Sc2PtCdZn2 (Amm2)

The starting structure is that of ScCuZn (Amm2), with Cu replaced by equal parts of Pt and Cd in one ordered arrangement.

How was it computed?
Structure relaxed by PBEsol in the program GPAW. Relaxed separately: the machine-learned potential PET-OMAD-S.

Computing times, on virtual CPUs of a shared server
Method | k-points | One run
PBEsol (GPAW) | 4×7×7 | 6.4 min on 8 CPUs
PET-OMAD-S | n/a | under 1 s on 1 CPU
One run is the wall time to compute the 12-atom cell from scratch, at fixed geometry with those k-points, plus any analysis of its bands, orbitals and charges, which differs between methods.

The density of states is a broadened average over interpolated bands, and can be 20% or more from the value at the Fermi level itself.

What does the calculation predict?
Method | Formation energy (eV/atom) | Volume per atom (Å³) | Bulk modulus (GPa) | Density of states within 0.4 eV of E_F (states/eV per atom)
PBEsol | −0.557 | 17.30 | n/a | 0.75
PET-OMAD-S | −0.569 | 17.27 | 106 | n/a

It has no band gap in PBEsol.

What is known of its stability?
At 0 K, PET-OMAD-S finds a vibration that is very soft or unstable.

Where are the atoms?
The crystal is orthorhombic (Amm2). Its primitive cell in extended XYZ format, in Å:
12
Lattice="8.7082 0 0 0 2.6676 4.4676 0 -2.6676 4.4676" pbc="T T T"
Sc 2.548 0 2.978
Sc 1.626 0 6.018
Sc 7.082 0 6.018
Sc 6.16 0 2.978
Zn 4.354 0 7.466
Zn 0 -1.278 3.72
Zn 0 1.278 3.72
Zn 0 0 1.485
Cd 4.354 1.32 5.25
Cd 4.354 -1.32 5.25
Pt 2.089 0 8.832
Pt 6.62 0 8.832